CsLiHgTe2 (Cmme)

The starting structure is a calculated one from the Alexandria database (agm004992697).

Method
Structure relaxed by r2SCAN in our DFT code. Also run on that structure: the hybrid HSE06 (our DFT code) and the hybrid HISS+SOC (our DFT code). Relaxed separately: PBEsol (our DFT code).

Computing times, on virtual CPUs of a shared AMD EPYC server
Method | k-points | One run
r2SCAN (our DFT code) | 5×5×4 | 84 s on 1 CPU
PBEsol (our DFT code) | 5×5×4 | 50 s on 1 CPU
SCAN (GPAW) | 5×5×4 | not given
HLE17 (VASP) | 5×5×4 | not given
HSE06 (our DFT code) | 3×3×2 | 43 s on 2 CPUs
HISS+SOC (our DFT code) | 3×3×2 | 2.6 min on 6 CPUs
One run is the wall time to compute the 10-atom cell from scratch, at fixed geometry with those k-points, plus any analysis of its bands, orbitals and charges, which differs between methods.

HISS is a doubly range-separated hybrid on PBE, with exact exchange only at middle range.

Properties
Band gap (eV): r2SCAN gives 2.09, HSE06 gives 2.52, PBEsol gives 1.62, HISS+SOC gives 2.59
Formation energy (eV/atom): r2SCAN gives −0.906, PBEsol gives −0.735
Volume per atom (Å³): r2SCAN gives 37.09, PBEsol gives 34.88
Mean static permittivity: r2SCAN gives 9.2
Bulk modulus (GPa): PBEsol gives 15
Mean electronic permittivity: r2SCAN gives 4.98, PBEsol gives 5.94
Shear modulus (GPa): PBEsol gives 8
Debye temperature from elasticity (K): PBEsol gives 117

In r2SCAN the gap is direct; the valence edge is mainly Te p; the conduction edge is mainly Te p and Hg s.

Stability
At 0 K, r2SCAN finds no imaginary vibration at the zone centre, though PBEsol finds a vibration that is very soft or unstable.

Structure
The crystal is orthorhombic, Cmme (No. 67), with a = 6.728 Å, b = 15.906 Å, c = 6.932 Å. Its sites are Li 4a (1/4, 0, 0); Te 8m (0, 0.1114, 0.219); Cs 4g (0, 1/4, 0.723); Hg 4d (0, 0, 1/2). Li has 4 Te at 2.88 Å.